Relaxed structures: SrCo2O3

Shear strain was applied to SrCo2O3 between [001] and [010]. The strain is the decrease of the right angle between them, in hundredths of a radian. Only the atoms relaxed in the strained cells.

SrCo2O3 (Cmmm), spin-polarized, unstable to distortion according to a learned potential, relaxed in PBEsol:
{"group": "Cmmm", "cell": {"a": 3.728, "b": 11.289, "c": 3.605}, "sites": [["Co", "4j", 0, 0.339, 0.5], ["O", "2c", 0, 0.5, 0.5], ["O", "4j", 0, 0.1742, 0.5], ["Sr", "2a", 0, 0, 0]]}

SrCo2O3 (Cmmm), +1.12% shear strain between [001] and [010], spin-polarized, relaxed in r2SCAN:
{"group": "C2/m", "cell": {"a": 11.38, "b": 3.851, "c": 3.569, "beta": 90.64}, "sites": [["Co", "4i", 0.1638, 0.5, 0.5021], ["O", "2d", 0, 0.5, 0.5], ["O", "4i", 0.1736, 0, 0.5023], ["Sr", "2a", 0, 0, 0]]}

SrCo2O3 (Cmmm), +1.12% shear strain between [001] and [010], spin-polarized, relaxed in PBEsol:
{"group": "C2/m", "cell": {"a": 11.29, "b": 3.727, "c": 3.605, "beta": 90.64}, "sites": [["Co", "4i", 0.161, 0.5, 0.5016], ["O", "2d", 0, 0.5, 0.5], ["O", "4i", 0.1742, 0, 0.5015], ["Sr", "2a", 0, 0, 0]]}

SrCo2O3 (Cmmm), +2.25% shear strain between [001] and [010], spin-polarized, relaxed in r2SCAN:
{"group": "C2/m", "cell": {"a": 11.38, "b": 3.851, "c": 3.569, "beta": 91.29}, "sites": [["Co", "4i", 0.1638, 0.5, 0.5043], ["O", "2d", 0, 0.5, 0.5], ["O", "4i", 0.1736, 0, 0.5047], ["Sr", "2a", 0, 0, 0]]}

SrCo2O3 (Cmmm), +2.25% shear strain between [001] and [010], spin-polarized, relaxed in PBEsol:
{"group": "C2/m", "cell": {"a": 11.29, "b": 3.727, "c": 3.605, "beta": 91.29}, "sites": [["Co", "4i", 0.161, 0.5, 0.5032], ["O", "2d", 0, 0.5, 0.5], ["O", "4i", 0.1742, 0, 0.5031], ["Sr", "2a", 0, 0, 0]]}

SrCo2O3 (Cmmm), +3.38% shear strain between [001] and [010], spin-polarized, relaxed in r2SCAN:
{"group": "C2/m", "cell": {"a": 11.381, "b": 3.851, "c": 3.57, "beta": 91.94}, "sites": [["Co", "4i", 0.1638, 0.5, 0.5064], ["O", "2d", 0, 0.5, 0.5], ["O", "4i", 0.1737, 0, 0.507], ["Sr", "2a", 0, 0, 0]]}

SrCo2O3 (Cmmm), +3.38% shear strain between [001] and [010], spin-polarized, relaxed in PBEsol:
{"group": "C2/m", "cell": {"a": 11.291, "b": 3.727, "c": 3.605, "beta": 91.94}, "sites": [["Co", "4i", 0.1611, 0.5, 0.5048], ["O", "2d", 0, 0.5, 0.5], ["O", "4i", 0.1743, 0, 0.5046], ["Sr", "2a", 0, 0, 0]]}
